Relaxed structures: AlBN2

In AlBN2, every N atom was replaced by P or As. Each began in the structure of AlBN2, and the atoms and the lattice relaxed within its symmetry.

AlBP2 (P-6m2), unstable to distortion according to a learned potential, relaxed in PBE+D3(BJ) (VASP):
{"group": "P-6m2", "cell": {"a": 3.626, "c": 6.852}, "sites": [["Al", "1b", 0, 0, 0.5], ["B", "1a", 0, 0, 0], ["P", "1d", "1/3", "2/3", 0.5], ["P", "1e", "2/3", "1/3", 0]]}
